Relaxed structures: CuInO2

Films of CuInO2 with (10-10) faces were cut to different thicknesses. Each has the bulk's composition, and bare surfaces. The in-plane lattice was held at the bulk's, and all atoms relaxed.

The (10-10) surface of CuInO2 (R-3m), 3.8 Å film, relaxed in PBEsol (Quantum ESPRESSO):
16
Lattice="3.2958 0 0 0 17.2694 0 0 0 15.8555" pbc="T T F"
In 1.648 14.84 6.529
O 1.648 7.385 6.585
O 1.648 3.908 6.72
Cu 1.648 5.671 6.699
O 0 13.519 7.053
Cu 0 11.771 7.625
In 0 2.843 7.651
O 1.648 1.476 7.819
O 0 10.037 8.037
In 1.648 8.67 8.204
Cu 1.648 17.011 8.231
O 1.648 15.264 8.802
O 0 7.605 9.136
Cu 0 5.842 9.157
O 0 4.128 9.27
In 0 13.943 9.327

The (10-10) surface of CuInO2 (R-3m), 5.7 Å film, relaxed in PBEsol (Quantum ESPRESSO) (doubtful):
24
Lattice="3.2958 0 0 0 17.2694 0 0 0 17.7592" pbc="T T F"
O 1.648 7.243 6.266
O 1.648 3.716 6.408
Cu 1.648 5.535 6.48
In 1.648 14.538 6.941
In 0 2.983 7.451
O 0 9.842 7.494
O 0 13.39 7.609
In 1.648 8.575 7.804
Cu 0 11.589 7.866
O 1.648 1.816 8.349
Cu 1.648 0.025 8.709
O 1.648 15.5 8.815
O 0 7.526 8.945
Cu 0 5.731 9.05
O 0 3.941 9.41
Cu 1.648 11.437 9.893
In 0 14.451 9.955
O 1.648 9.636 10.15
In 1.648 2.773 10.308
O 1.648 13.184 10.265
In 0 8.487 10.818
Cu 0 0.222 11.28
O 0 2.04 11.351
O 0 15.783 11.493
